La2PbGe2 (P4/mbm)

La2PbGe2 was built from La2SnGe2 (P4/mbm) by replacing Sn by Pb.

r2SCAN: meta-GGA DFT (VASP), gave the structure
PBEsol: plane-wave DFT (VASP), relaxed for itself
PET-MAD-S 1.6: machine-learned potential, relaxed for itself

Computing times, on virtual CPUs of a shared Intel Xeon server
Method | k-points | One run
r2SCAN (VASP) | 4×4×7 | 3.5 min on 8 CPUs
PBEsol (VASP) | 4×4×7 | 2.4 min on 4 CPUs
revTPSS (VASP) | 4×4×7 | 11 min on 1 CPU
MS-PBEl (VASP) | 4×4×7 | 3.3 min on 6 CPUs
PET-MAD-S 1.6 | n/a | under 1 s on 1 CPU
One run is the wall time to compute the 10-atom cell from scratch, at fixed geometry with those k-points, plus any analysis of its bands, orbitals and charges, which differs between methods.

The density of states is a broadened average over interpolated bands, and can be 20% or more from the value at the Fermi level itself. The k-mesh alone can make changes of about 3% in the density of states, so its trend here is hardly resolved.

Property | r2SCAN | PBEsol | PET-MAD-S 1.6
Formation energy (eV/atom) | −0.871 | −0.797 | −0.869
Volume per atom (Å³) | 27.28 | 26.18 | 27.04
Bulk modulus (GPa) | n/a | n/a | 55
Density of states within 0.4 eV of E_F (states/eV per atom) | 0.42 | 0.44 | n/a

It has no band gap in r2SCAN. r2SCAN in the program GPAW has no result, as it didn't converge within the allowed steps. PBEsol in the program GPAW has no result, as it didn't converge within the allowed steps.

At 0 K, PET-MAD-S 1.6 finds no imaginary vibration in a supercell of 20 atoms.

The crystal is tetragonal (P4/mbm). Its primitive cell in extended XYZ format, in Å:
10
Lattice="7.838 0 0 0 7.838 0 0 0 4.4408" pbc="T T T"
Ge 3.03 6.949 2.22
Ge 4.808 0.889 2.22
Ge 0.889 3.03 2.22
Ge 6.949 4.808 2.22
Pb 0 0 2.22
Pb 3.919 3.919 2.22
La 1.416 5.335 0
La 6.422 2.503 0
La 2.503 1.416 0
La 5.335 6.422 0